Computed properties of MgGeF4 (Amm2)

MgGeF4 was derived from CaGeF4 (Amm2) by replacing Ca by Mg.

Structure relaxed by PBEsol in our DFT code. Also run on that structure: the hybrid HSE06 (our DFT code). Relaxed separately: the machine-learned potential PET-MAD-S 1.6 and r2SCAN (our DFT code).

Computing times, on virtual CPUs of a shared AMD EPYC server
Method | k-points | One run
PBEsol (our DFT code) | 5×7×7 | 17 s on 1 CPU
r2SCAN (our DFT code) | 5×7×7 | 17 s on 1 CPU
HSE06 (our DFT code) | 3×4×4 | 27 s on 1 CPU
HISS (our DFT code) | 3×4×4 | 30 s on 1 CPU
RPA@r2SCAN (VASP) | n/a | not given
HSE06+BSE (VASP) | 7×9×9 | not given
PET-MAD-S 1.6 | n/a | under 1 s on 1 CPU
One run is the wall time to compute the 6-atom cell from scratch, at fixed geometry with those k-points, plus any analysis of its bands, orbitals and charges, which differs between methods. The time of a method with +BSE in its name includes its semilocal bands and screening, but not the run whose gap it borrows. The RPA's time for a cell covers about twenty starts of its program, on the primitive cell and several k-meshes, which count as one run.

A machine-learned potential finds that this structure, once disturbed, distorts and gains at least 106 meV per atom. The relaxed crystal lies within 0.1 Å of the higher symmetry P4/mmm. In a test of crystals so near a higher symmetry, about one in twenty had stopped over 1 meV per atom short of its minimum.

The crystal is orthorhombic (Amm2). Its primitive cell in POSCAR format:
MgGeF4
1.0
5.3081 0 0
0 2.5782 2.5782
0 -2.5782 2.5782
F Mg Ge
4 1 1
Direct
0.2296 0.5001 0.9996
0.7704 0.9996 0.5001
0.7704 0.5001 0.9996
0.2296 0.9996 0.5001
0 0 0
0.5 0.5021 0.5021

Mg has 8 F at 2.19 Å; Ge has 8 F at 2.31 to 2.33 Å.

Property | PBEsol | HSE06 | PET-MAD-S 1.6 | r2SCAN
Band gap (eV) | 3.56 | 5.10 | n/a | 4.37
Formation energy (eV/atom) | −2.623 | n/a | −2.779 | −2.760
Volume per atom (Å³) | 11.76 | n/a | 12.01 | 11.90
Harmonic-mean electron mass (m_e) | 0.491 | n/a | n/a | 0.514
Harmonic-mean hole mass (m_e) | 2.13 | n/a | n/a | 2.19
Mean electronic permittivity | 3.09 | n/a | n/a | 2.88
Highest TO phonon at Γ (cm⁻¹) | 418 | n/a | 431 | 430

In PBEsol the gap is indirect; the valence edge is mainly F p and Ge s; the conduction edge is mainly Ge p. Excitons were added by the Bethe-Salpeter equation (HSE06+BSE, in VASP), on PBEsol bands moved rigidly to the gap of HSE06. In tests, such excitons' binding energies lay up to 35% above those of published calculations. The ions are held still. In a polar crystal their screening weakens the real binding, at times severalfold if it is well under 1 eV. The equation's k-mesh and limited bands can put its refractive index 5% off, or 10% near the absorption edge. HSE06's gap is often 1 to 3 eV too narrow in a wide-gap crystal, and about 1 eV in a thin film, which puts the excitons too low by as much, and an index up to 15% too high. In HSE06+BSE, the lowest direct exciton's binding energy is 1.01 eV, the lowest bright exciton's energy is 4.81 eV and the mean refractive index at 589 nm is 1.87. The binding energy counts from the smallest direct gap, and that exciton is bright.

At 0 K, PBEsol finds it unstable, with imaginary vibration at the zone centre (down to 73i cm⁻¹). The RPA's numerical error is about 5 meV per atom in a crystal with a clear gap and 15 in one without, or at times three times that, so it doesn't resolve smaller differences. In RPA@r2SCAN (VASP), at the PBEsol geometry and so with some strain energy, this crystal's formation energy from the elements is −2.680 eV/atom.